Relaxed structures: Ca2Zn7Al

In Ca2Zn7Al, one Ca atom in 8 was replaced by Sc, La or Ta. All runs used one cell of 40 atoms, in which the atoms and the lattice relaxed.

Ca2Zn7Al (P-4m2), relaxed in r2SCAN:
{"group": "P-4m2", "cell": {"a": 4.107, "c": 11.032}, "sites": [["Al", "1d", 0, 0, 0.5], ["Ca", "2g", 0, 0.5, 0.2494], ["Zn", "1a", 0, 0, 0], ["Zn", "1b", 0.5, 0.5, 0], ["Zn", "1c", 0.5, 0.5, 0.5], ["Zn", "2g", 0, 0.5, 0.6391], ["Zn", "2g", 0, 0.5, 0.8635]]}

Ca2Zn7Al (P-4m2), relaxed in PBEsol:
{"group": "P-4m2", "cell": {"a": 4.066, "c": 11.019}, "sites": [["Al", "1d", 0, 0, 0.5], ["Ca", "2g", 0, 0.5, 0.2487], ["Zn", "1a", 0, 0, 0], ["Zn", "1b", 0.5, 0.5, 0], ["Zn", "1c", 0.5, 0.5, 0.5], ["Zn", "2g", 0, 0.5, 0.6404], ["Zn", "2g", 0, 0.5, 0.8631]]}

Ca2Zn7Al (P-4m2), relaxed in HSE06:
{"group": "P-4m2", "cell": {"a": 4.161, "c": 11.254}, "sites": [["Al", "1d", 0, 0, 0.5], ["Ca", "2g", 0, 0.5, 0.2513], ["Zn", "1a", 0, 0, 0], ["Zn", "1b", 0.5, 0.5, 0], ["Zn", "1c", 0.5, 0.5, 0.5], ["Zn", "2g", 0, 0.5, 0.6384], ["Zn", "2g", 0, 0.5, 0.8618]]}

Ca2Zn7Al (P-4m2), relaxed in HISS:
{"group": "P-4m2", "cell": {"a": 4.152, "c": 11.223}, "sites": [["Al", "1d", 0, 0, 0.5], ["Ca", "2g", 0, 0.5, 0.2514], ["Zn", "1a", 0, 0, 0], ["Zn", "1b", 0.5, 0.5, 0], ["Zn", "1c", 0.5, 0.5, 0.5], ["Zn", "2g", 0, 0.5, 0.6382], ["Zn", "2g", 0, 0.5, 0.8619]]}

Sc substituting for Ca in Ca2Zn7Al (P-4m2), 1 in 8, relaxed in r2SCAN:
40
Lattice="0 8.1577 0 -8.2041 0 0 4.1021 4.0789 10.9546" pbc="T T T"
Zn 0 0.043 0.002
Zn 0 4.036 0.002
Zn -4.102 4.088 0.049
Zn -6.141 6.118 0.043
Zn -2.063 6.118 0.043
Zn -4.102 8.148 0.049
Zn -6.204 4.026 1.511
Zn -2 4.026 1.511
Zn -6.204 8.211 1.511
Zn -2 8.211 1.511
Ca -4.102 2.039 2.718
Ca -4.102 6.118 2.729
Ca 0 6.118 2.729
Sc 0 2.039 2.807
Zn -6.184 4.027 3.939
Zn -2.02 4.027 3.939
Zn -6.184 8.21 3.939
Zn -2.02 8.21 3.939
Al -4.102 4.069 5.432
Zn -6.16 6.118 5.432
Zn -2.044 6.118 5.432
Al -4.102 8.168 5.432
Al 0 4.046 5.457
Al 0 8.191 5.457
Zn -2.029 10.197 5.486
Zn 2.029 10.197 5.486
Zn -4.102 6.118 6.95
Zn 0 6.118 6.98
Zn -4.102 10.197 6.997
Zn 0 10.197 7.034
Ca -2.052 4.079 8.221
Ca 2.052 4.079 8.221
Ca -2.052 8.158 8.221
Ca 2.052 8.158 8.221
Zn -4.102 6.118 9.404
Zn 0 6.118 9.487
Zn -4.102 10.197 9.497
Zn 0 10.197 9.488
Zn -2.091 6.118 10.939
Zn 2.091 6.118 10.939

Sc substituting for Ca in Ca2Zn7Al (P-4m2), 1 in 8, relaxed in PBEsol:
40
Lattice="0 8.0551 0 -8.1304 0 0 4.0652 4.0276 10.9686" pbc="T T T"
Zn 0 0.041 0
Zn 0 3.987 0
Zn -6.091 6.041 0.044
Zn -2.039 6.041 0.044
Zn -4.065 4.031 0.057
Zn -4.065 8.051 0.057
Zn -6.152 3.97 1.52
Zn -1.978 3.97 1.52
Zn -6.152 8.113 1.52
Zn -1.978 8.113 1.52
Ca -4.065 2.014 2.715
Ca -4.065 6.041 2.726
Ca 0 6.041 2.73
Sc 0 2.014 2.793
Zn -6.131 3.971 3.931
Zn -1.999 3.971 3.931
Zn -6.131 8.111 3.931
Zn -1.999 8.111 3.931
Al -4.065 4.015 5.433
Zn -6.106 6.041 5.441
Zn -2.025 6.041 5.441
Al -4.065 8.068 5.433
Al 0 3.994 5.463
Al 0 8.089 5.463
Zn -2.014 10.069 5.506
Zn 2.014 10.069 5.506
Zn -4.065 6.041 6.969
Zn 0 6.041 7.005
Zn -4.065 10.069 7.025
Zn 0 10.069 7.063
Ca -2.034 4.028 8.236
Ca 2.034 4.028 8.236
Ca -2.034 8.055 8.236
Ca 2.034 8.055 8.236
Zn -4.065 6.041 9.404
Zn 0 6.041 9.486
Zn -4.065 10.069 9.499
Zn 0 10.069 9.5
Zn -2.069 6.041 10.941
Zn 2.069 6.041 10.941

Sc substituting for Ca in Ca2Zn7Al (P-4m2), 1 in 8, relaxed in HSE06:
40
Lattice="0 8.2452 0 -8.2874 0 0 4.1437 4.1226 11.2159" pbc="T T T"
Zn -4.144 4.127 0.06
Zn -6.208 6.184 0.055
Zn -2.079 6.184 0.055
Zn -4.144 8.241 0.06
Zn -6.284 4.052 1.576
Zn -2.003 4.052 1.576
Zn -6.284 8.315 1.576
Zn -2.003 8.315 1.576
Ca -4.144 2.061 2.811
Ca -4.144 6.184 2.812
Ca 0 6.184 2.82
Sc 0 2.061 2.937
Zn -6.25 4.066 4.04
Zn -2.037 4.066 4.04
Zn -6.25 8.302 4.04
Zn -2.037 8.302 4.04
Al -4.144 4.114 5.553
Al 0 4.086 5.585
Zn -6.222 6.184 5.556
Zn -2.065 6.184 5.556
Al -4.144 8.254 5.553
Al 0 8.282 5.585
Zn -2.046 10.306 5.62
Zn 2.046 10.306 5.62
Zn -4.144 6.184 7.108
Zn 0 6.184 7.134
Zn -4.144 10.306 7.152
Zn 0 10.306 7.202
Ca -2.073 4.123 8.391
Ca 2.073 4.123 8.391
Ca -2.073 8.245 8.391
Ca 2.073 8.245 8.391
Zn -4.144 6.184 9.596
Zn 0 6.184 9.682
Zn -4.144 10.306 9.692
Zn 0 10.306 9.698
Zn -4.144 4.164 11.205
Zn -2.112 6.184 11.189
Zn 2.112 6.184 11.189
Zn -4.144 8.204 11.205

Sc substituting for Ca in Ca2Zn7Al (P-4m2), 1 in 8, relaxed in HISS:
40
Lattice="0 8.2268 0 -8.263 0 0 4.1315 4.1134 11.1811" pbc="T T T"
Zn -4.132 4.121 0.059
Zn -6.186 6.17 0.054
Zn -2.077 6.17 0.054
Zn -4.132 8.219 0.059
Zn -6.264 4.045 1.57
Zn -1.999 4.045 1.57
Zn -6.264 8.295 1.57
Zn -1.999 8.295 1.57
Ca -4.132 2.057 2.803
Ca -4.132 6.17 2.806
Ca 0 6.17 2.812
Sc 0 2.057 2.93
Zn -6.232 4.058 4.029
Zn -2.031 4.058 4.029
Zn -6.232 8.282 4.029
Zn -2.031 8.282 4.029
Al -4.132 4.106 5.535
Zn -6.203 6.17 5.538
Zn -2.06 6.17 5.538
Al -4.132 8.234 5.535
Al 0 4.077 5.567
Al 0 8.263 5.567
Zn -2.04 10.283 5.599
Zn 2.04 10.283 5.599
Zn -4.132 6.17 7.086
Zn 0 6.17 7.11
Zn -4.132 10.283 7.127
Zn 0 10.283 7.176
Ca -2.067 4.113 8.364
Ca 2.067 4.113 8.364
Ca -2.067 8.227 8.364
Ca 2.067 8.227 8.364
Zn -4.132 6.17 9.568
Zn 0 6.17 9.657
Zn -4.132 10.283 9.667
Zn 0 10.283 9.665
Zn -4.132 4.158 11.172
Zn -2.108 6.17 11.158
Zn 2.108 6.17 11.158
Zn -4.132 8.183 11.172

La substituting for Ca in Ca2Zn7Al (P-4m2), 1 in 8, relaxed in r2SCAN:
40
Lattice="0 8.3475 0 -8.3201 0 0 4.16 4.1738 10.7897" pbc="T T T"
Zn -6.189 2.087 0.02
Zn -2.131 2.087 0.02
Zn 0 4.226 0.008
Zn 0 8.296 0.008
Zn -6.221 4.192 1.433
Zn -2.099 4.192 1.433
Zn -6.221 8.329 1.433
Zn -2.099 8.329 1.433
Ca -4.16 2.087 2.696
La 0 2.087 2.658
Ca -4.16 6.261 2.666
Ca 0 6.261 2.685
Zn -6.226 4.19 3.911
Zn -2.094 4.19 3.911
Zn -6.226 8.331 3.911
Zn -2.094 8.331 3.911
Zn -6.24 2.087 5.377
Zn -2.08 2.087 5.377
Al -4.16 4.215 5.421
Al 0 4.176 5.388
Zn -6.207 6.261 5.41
Zn -2.113 6.261 5.41
Al -4.16 8.307 5.421
Al 0 8.346 5.388
Zn 0 6.261 6.861
Zn -4.16 10.434 6.854
Zn 0 10.434 6.853
Zn -4.16 6.261 6.969
Ca -2.08 4.174 8.114
Ca 2.08 4.174 8.114
Ca -2.08 8.348 8.114
Ca 2.08 8.348 8.114
Zn 0 6.261 9.32
Zn -4.16 10.434 9.318
Zn 0 10.434 9.32
Zn -4.16 6.261 9.444
Zn 0 4.171 10.764
Zn 0 8.351 10.764
Zn -2.076 10.434 10.772
Zn 2.076 10.434 10.772

La substituting for Ca in Ca2Zn7Al (P-4m2), 1 in 8, relaxed in PBEsol:
40
Lattice="0 8.2098 0 -8.1805 0 0 4.0902 4.1049 10.9139" pbc="T T T"
Zn -6.101 2.052 0.022
Zn -2.079 2.052 0.022
Zn 0 4.141 0.014
Zn 0 8.174 0.014
Zn -6.114 4.125 1.48
Zn -2.066 4.125 1.48
Zn -6.114 8.19 1.48
Zn -2.066 8.19 1.48
Ca -4.09 2.052 2.728
La 0 2.052 2.708
Ca -4.09 6.157 2.715
Ca 0 6.157 2.716
Zn -6.118 4.126 3.94
Zn -2.062 4.126 3.94
Zn -6.118 8.189 3.94
Zn -2.062 8.189 3.94
Zn -6.126 2.052 5.434
Zn -2.054 2.052 5.434
Al 0 4.118 5.443
Al 0 8.197 5.443
Al -4.09 4.138 5.482
Zn -6.113 6.157 5.476
Zn -2.068 6.157 5.476
Al -4.09 8.177 5.482
Zn 0 10.262 6.939
Zn -4.09 6.157 7.046
Zn 0 6.157 6.97
Zn -4.09 10.262 6.962
Ca -2.047 4.105 8.198
Ca 2.047 4.105 8.198
Ca -2.047 8.209 8.198
Ca 2.047 8.209 8.198
Zn 0 6.157 9.415
Zn -4.09 10.262 9.411
Zn 0 10.262 9.388
Zn -4.09 6.157 9.499
Zn 0 8.221 10.888
Zn -2.035 10.262 10.895
Zn 2.035 10.262 10.895
Zn 0 12.304 10.888

La substituting for Ca in Ca2Zn7Al (P-4m2), 1 in 8, relaxed in HSE06:
40
Lattice="0 8.3764 0 -8.3714 0 0 4.1857 4.1882 11.1669" pbc="T T T"
Zn -6.244 2.094 0.022
Zn -2.127 2.094 0.022
Zn 0 4.227 0.022
Zn 0 8.338 0.022
Zn -6.257 4.209 1.538
Zn -2.115 4.209 1.538
Zn -6.257 8.356 1.538
Zn -2.115 8.356 1.538
Ca -4.186 2.094 2.828
La 0 2.094 2.804
Ca -4.186 6.282 2.81
Ca 0 6.282 2.817
Zn -6.262 4.205 4.057
Zn -2.109 4.205 4.057
Zn -6.262 8.359 4.057
Zn -2.109 8.359 4.057
Zn -6.269 2.094 5.562
Zn -2.103 2.094 5.562
Al -4.186 4.224 5.609
Al 0 4.2 5.564
Zn -6.253 6.282 5.604
Zn -2.119 6.282 5.604
Al -4.186 8.341 5.609
Al 0 8.365 5.564
Zn 0 6.282 7.105
Zn -4.186 10.47 7.1
Zn 0 10.47 7.07
Zn -4.186 6.282 7.188
Ca -2.094 4.188 8.351
Ca 2.094 4.188 8.351
Ca -2.094 8.376 8.351
Ca 2.094 8.376 8.351
Zn 0 6.282 9.614
Zn -4.186 10.47 9.613
Zn 0 10.47 9.572
Zn -4.186 6.282 9.698
Zn 0 8.395 11.141
Zn -2.071 10.47 11.143
Zn 2.071 10.47 11.143
Zn 0 12.546 11.141

La substituting for Ca in Ca2Zn7Al (P-4m2), 1 in 8, relaxed in HISS:
40
Lattice="0 8.3572 0 -8.353 0 0 4.1765 4.1786 11.1338" pbc="T T T"
Zn -6.227 2.089 0.023
Zn -2.126 2.089 0.023
Zn 0 4.22 0.023
Zn 0 8.316 0.023
Zn -6.242 4.2 1.53
Zn -2.111 4.2 1.53
Zn -6.242 8.336 1.53
Zn -2.111 8.336 1.53
Ca -4.177 2.089 2.82
La 0 2.089 2.793
Ca -4.177 6.268 2.801
Ca 0 6.268 2.809
Zn -6.248 4.196 4.046
Zn -2.105 4.196 4.046
Zn -6.248 8.34 4.046
Zn -2.105 8.34 4.046
Zn -6.255 2.089 5.545
Zn -2.098 2.089 5.545
Al 0 4.191 5.548
Al 0 8.345 5.548
Al -4.177 4.216 5.593
Zn -6.237 6.268 5.588
Zn -2.116 6.268 5.588
Al -4.177 8.32 5.593
Zn 0 10.446 7.046
Zn 0 6.268 7.083
Zn -4.177 10.446 7.077
Zn -4.177 6.268 7.17
Ca -2.09 4.179 8.327
Ca 2.09 4.179 8.327
Ca -2.09 8.357 8.327
Ca 2.09 8.357 8.327
Zn 0 10.446 9.543
Zn 0 6.268 9.588
Zn -4.177 10.446 9.587
Zn -4.177 6.268 9.677
Zn 0 8.379 11.108
Zn -2.064 10.446 11.11
Zn 2.064 10.446 11.11
Zn 0 12.514 11.108

Ta substituting for Ca in Ca2Zn7Al (P-4m2), 1 in 8, relaxed in r2SCAN:
40
Lattice="0 8.0612 0 -8.0905 0 0 4.0452 4.0306 11.0759" pbc="T T T"
Zn -4.045 4.004 0.11
Zn -6.087 6.046 0.114
Zn -2.003 6.046 0.114
Zn -4.045 8.088 0.11
Zn -6.233 3.864 1.566
Zn -1.858 3.864 1.566
Zn -6.233 8.228 1.566
Zn -1.858 8.228 1.566
Ca -4.045 2.015 2.75
Ca -4.045 6.046 2.723
Ca 0 6.046 2.778
Ta 0 2.015 3.181
Zn -6.127 3.922 3.961
Zn -1.963 3.922 3.961
Zn -6.127 8.17 3.961
Zn -1.963 8.17 3.961
Zn -6.054 6.046 5.421
Zn -2.036 6.046 5.421
Al 0 3.933 5.518
Al -4.045 4.037 5.452
Al -4.045 8.055 5.452
Al 0 8.159 5.518
Zn -1.969 10.076 5.578
Zn 1.969 10.076 5.578
Zn -4.045 6.046 6.998
Zn 0 6.046 6.988
Zn -4.045 10.076 7.04
Zn 0 10.076 7.208
Ca -2.025 4.027 8.3
Ca 2.025 4.027 8.3
Ca -2.025 8.064 8.3
Ca 2.025 8.064 8.3
Zn -4.045 6.046 9.419
Zn 0 6.046 9.54
Zn -4.045 10.076 9.571
Zn 0 10.076 9.678
Zn -4.045 4.085 10.999
Zn -2.067 6.046 10.977
Zn 2.067 6.046 10.977
Zn -4.045 8.007 10.999

Ta substituting for Ca in Ca2Zn7Al (P-4m2), 1 in 8, relaxed in PBEsol:
40
Lattice="0 7.9497 0 -7.9937 0 0 3.9968 3.9748 11.1376" pbc="T T T"
Zn -3.997 3.936 0.132
Zn -6.028 5.962 0.134
Zn -1.965 5.962 0.134
Zn -3.997 7.988 0.132
Zn -6.184 3.781 1.587
Zn -1.81 3.781 1.587
Zn -6.184 8.143 1.587
Zn -1.81 8.143 1.587
Ca -3.997 5.962 2.729
Ca -3.997 1.987 2.766
Ca 0 5.962 2.793
Ta 0 1.987 3.17
Zn -6.054 3.871 3.969
Zn -1.94 3.871 3.969
Zn -6.054 8.054 3.969
Zn -1.94 8.054 3.969
Al -3.997 3.977 5.478
Zn -5.989 5.962 5.451
Zn -2.005 5.962 5.451
Al -3.997 7.948 5.478
Al 0 3.885 5.551
Al 0 8.04 5.551
Zn -1.951 9.937 5.613
Zn 1.951 9.937 5.613
Zn -3.997 5.962 7.047
Zn 0 5.962 7.053
Zn -3.997 9.937 7.101
Zn 0 9.937 7.273
Ca -2.001 3.973 8.35
Ca 2.001 3.973 8.35
Ca -2.001 7.952 8.35
Ca 2.001 7.952 8.35
Zn -3.997 5.962 9.46
Zn 0 5.962 9.569
Zn -3.997 9.937 9.601
Zn 0 9.937 9.737
Zn -3.997 4.018 11.042
Zn -2.031 5.962 11.016
Zn 2.031 5.962 11.016
Zn -3.997 7.906 11.042

Ta substituting for Ca in Ca2Zn7Al (P-4m2), 1 in 8, relaxed in HSE06 (doubtful: the result may have an error that comes from the set-up or the analysis):
40
Lattice="0 8.0466 0 -8.0831 0 0 4.0415 4.0233 11.6139" pbc="T T T"
Zn -4.042 0.078 0.178
Zn -4.042 3.946 0.178
Zn -6.126 6.035 0.183
Zn -1.957 6.035 0.183
Zn -6.437 3.632 1.727
Zn -1.646 3.632 1.727
Zn -6.437 8.438 1.727
Zn -1.646 8.438 1.727
Ca -4.042 6.035 2.844
Ca -4.042 2.012 2.946
Ca 0 6.035 2.95
Ta 0 2.012 3.588
Zn -6.114 3.934 4.152
Zn -1.969 3.934 4.152
Zn -6.114 8.136 4.152
Zn -1.969 8.136 4.152
Al -4.042 4.05 5.708
Zn -6.038 6.035 5.677
Zn -2.045 6.035 5.677
Al -4.042 8.02 5.708
Al 0 3.946 5.794
Al 0 8.124 5.794
Zn -1.975 10.058 5.855
Zn 1.975 10.058 5.855
Zn 0 6.035 7.319
Zn -4.042 6.035 7.351
Zn -4.042 10.058 7.36
Zn 0 10.058 7.581
Ca -2.029 4.025 8.656
Ca 2.029 4.025 8.656
Ca -2.029 8.045 8.656
Ca 2.029 8.045 8.656
Zn -4.042 6.035 9.836
Zn 0 6.035 9.873
Zn -4.042 10.058 9.913
Zn 0 10.058 10.158
Zn -4.042 4.024 11.421
Zn -2.001 6.035 11.393
Zn 2.001 6.035 11.393
Zn -4.042 8.046 11.421

Ta substituting for Ca in Ca2Zn7Al (P-4m2), 1 in 8, relaxed in HISS (doubtful: the result may have an error that comes from the set-up or the analysis):
40
Lattice="0 8.0105 0 -8.0514 0 0 4.0257 4.0052 11.6048" pbc="T T T"
Zn -4.026 0.072 0.172
Zn -4.026 3.933 0.172
Zn -6.099 6.008 0.173
Zn -1.952 6.008 0.173
Zn -6.426 3.603 1.731
Zn -1.625 3.603 1.731
Zn -6.426 8.413 1.731
Zn -1.625 8.413 1.731
Ca -4.026 6.008 2.84
Ca -4.026 2.003 2.937
Ca 0 6.008 2.945
Ta 0 2.003 3.597
Zn -6.091 3.915 4.15
Zn -1.96 3.915 4.15
Zn -6.091 8.101 4.15
Zn -1.96 8.101 4.15
Al -4.026 4.035 5.703
Zn -6.013 6.008 5.674
Zn -2.039 6.008 5.674
Al -4.026 7.981 5.703
Al 0 3.932 5.792
Al 0 8.084 5.792
Zn -1.968 10.013 5.85
Zn 1.968 10.013 5.85
Zn -4.026 6.008 7.347
Zn 0 6.008 7.318
Zn -4.026 10.013 7.353
Zn 0 10.013 7.571
Ca -2.022 4.007 8.649
Ca 2.022 4.007 8.649
Ca -2.022 8.008 8.649
Ca 2.022 8.008 8.649
Zn -4.026 6.008 9.829
Zn 0 6.008 9.865
Zn -4.026 10.013 9.901
Zn 0 10.013 10.141
Zn -4.026 4.002 11.416
Zn -1.992 6.008 11.386
Zn 1.992 6.008 11.386
Zn -4.026 8.013 11.416
